Relaxed structures: Mn3Co4

Biaxial strain was applied to Mn3Co4 in the (0001) plane. Positive strain is tensile. Indices refer to the conventional cell of the ordered crystal (R-3m). On the cubic axes of the simpler crystal in which Mn and Co aren't told apart, (0001) is of the type {111}. The atoms and the rest of the lattice relaxed, so that the only stress is the imposed one.

Mn3Co4 (R-3m), -1% biaxial strain in the (0001) plane, relaxed in LDA:
{"group": "R-3m", "cell": {"a": 2.369, "c": 41.545}, "sites": [["Co", "6c", 0, 0, 0.2144], ["Co", "6c", 0, 0, 0.3576], ["Mn", "3b", 0, 0, 0.5], ["Mn", "6c", 0, 0, 0.071]]}

Mn3Co4 (R-3m), -2% biaxial strain in the (0001) plane, relaxed in LDA:
{"group": "R-3m", "cell": {"a": 2.345, "c": 41.744}, "sites": [["Co", "6c", 0, 0, 0.2144], ["Co", "6c", 0, 0, 0.3576], ["Mn", "3b", 0, 0, 0.5], ["Mn", "6c", 0, 0, 0.071]]}

Mn3Co4 (R-3m), -3% biaxial strain in the (0001) plane, relaxed in LDA:
{"group": "R-3m", "cell": {"a": 2.321, "c": 41.95}, "sites": [["Co", "6c", 0, 0, 0.2144], ["Co", "6c", 0, 0, 0.3575], ["Mn", "3b", 0, 0, 0.5], ["Mn", "6c", 0, 0, 0.071]]}

Mn3Co4 (R-3m), -3% biaxial strain in the (0001) plane, other dimensions held, relaxed in LDA:
{"group": "R-3m", "cell": {"a": 2.321, "c": 41.349}, "sites": [["Co", "6c", 0, 0, 0.2144], ["Co", "6c", 0, 0, 0.3575], ["Mn", "3b", 0, 0, 0.5], ["Mn", "6c", 0, 0, 0.071]]}
